Relaxed structures: Al2InN3

In Al2InN3, one N atom in 18 (3-fold site) was replaced by C, P or S. All runs used one cell of 36 atoms, in which the atoms and the lattice relaxed.

C substituting for N (3-fold site) in Al2InN3 (Cmc21), 1 in 18, spin-polarized, relaxed in PBE:
36
Lattice="5.6535 0.0133 5.2817 -2.8207 4.9221 5.2875 -2.8442 -4.9361 5.2881" pbc="T T T"
N -1.135 -1.656 3.054
N -0.837 1.48 3.327
N 1.981 0.183 3.36
Al -0.901 1.633 5.241
In -1.034 -1.648 5.263
Al 1.902 0.049 5.277
N 1.133 -1.64 5.741
N -1.674 3.304 5.739
N -2.003 -3.469 6.009
C -1.959 0.175 6.031
N 3.667 0.182 5.994
N 0.848 1.468 6.005
Al -1.916 -3.333 7.918
In 0.981 -1.65 7.933
Al 3.752 0.059 7.917
Al 0.916 1.597 7.926
In -1.808 3.27 7.938
Al -1.919 0.055 7.995
N -1.15 -1.653 8.418
N 1.692 3.285 8.383
N 1.976 -3.463 8.644
N 1.973 0.172 8.621
N -3.69 0.177 8.688
N -0.83 1.468 8.687
Al 1.853 0.014 10.525
Al 1.888 -3.342 10.565
In -1.029 -1.643 10.611
Al -3.763 0.054 10.589
Al -0.929 1.595 10.584
In 1.833 3.275 10.594
N 1.106 -1.658 11.02
N -1.994 0.184 11.306
N 0.845 1.447 11.291
In 0.998 -1.619 13.225
Al -1.915 0.043 13.225
Al 0.924 1.59 13.209

P substituting for N (3-fold site) in Al2InN3 (Cmc21), 1 in 18, relaxed in PBE:
36
Lattice="5.7414 0.0095 5.3496 -2.8339 4.9272 5.3187 -2.8786 -4.9854 5.3492" pbc="T T T"
N -1.126 -1.689 3.034
N -0.831 1.503 3.303
N 2.014 0.167 3.396
In -0.921 -1.832 5.23
Al -0.765 1.772 5.19
Al 1.954 0.04 5.337
N 1.184 -1.655 5.815
N -1.664 3.331 5.778
N -2.031 -3.514 6.087
P -1.996 0.136 6.073
N 3.739 0.168 6.058
N 0.905 1.488 6.054
Al -1.917 -3.377 8.001
In 0.979 -1.699 8.001
Al 3.813 0.041 8.002
Al 0.943 1.589 7.982
In -1.787 3.246 7.976
Al -1.899 -0.012 8.321
N 1.75 3.28 8.46
N -1.141 -1.726 8.599
N 2.02 -3.503 8.749
N 1.98 0.138 8.652
N -3.732 0.156 8.814
N -0.796 1.46 8.813
Al 1.703 -0.012 10.536
Al 1.933 -3.387 10.689
Al -3.803 0.021 10.719
Al -0.911 1.597 10.717
In 1.902 3.244 10.695
In -0.998 -1.696 10.781
N 1.111 -1.708 11.133
N -2.005 0.167 11.419
N 0.831 1.435 11.404
In 1.044 -1.637 13.34
Al 0.968 1.555 13.323
Al -1.907 0.002 13.364

S substituting for N (3-fold site) in Al2InN3 (Cmc21), 1 in 18, relaxed in PBE:
36
Lattice="5.7418 0.0064 5.3467 -2.8453 4.9462 5.3252 -2.8774 -4.9885 5.3476" pbc="T T T"
N -1.159 -1.675 3.056
N -0.838 1.482 3.337
N 2.019 0.189 3.397
In -0.877 -1.914 5.215
Al -0.752 1.802 5.192
Al 1.957 0.049 5.328
N 1.197 -1.646 5.814
N -1.676 3.321 5.778
N -2.045 -3.527 6.091
S -1.987 0.126 6.078
N 3.726 0.192 6.062
N 0.886 1.472 6.06
Al -1.925 -3.382 8.007
In 0.992 -1.695 8.015
Al 3.806 0.048 7.989
Al 0.94 1.602 7.988
In -1.805 3.285 7.991
Al -1.908 -0.002 8.366
N 1.716 3.299 8.44
N -1.161 -1.712 8.567
N 2.022 -3.517 8.747
N 1.999 0.168 8.684
N -3.731 0.181 8.8
N -0.805 1.456 8.798
Al 1.674 0.002 10.536
Al 1.929 -3.39 10.677
Al -3.814 0.019 10.716
Al -0.91 1.609 10.714
In 1.875 3.288 10.678
In -0.995 -1.688 10.78
N 1.142 -1.696 11.129
N -2.02 0.192 11.409
N 0.843 1.441 11.41
Al 0.945 1.573 13.329
In 1.019 -1.646 13.354
Al -1.923 0.023 13.353
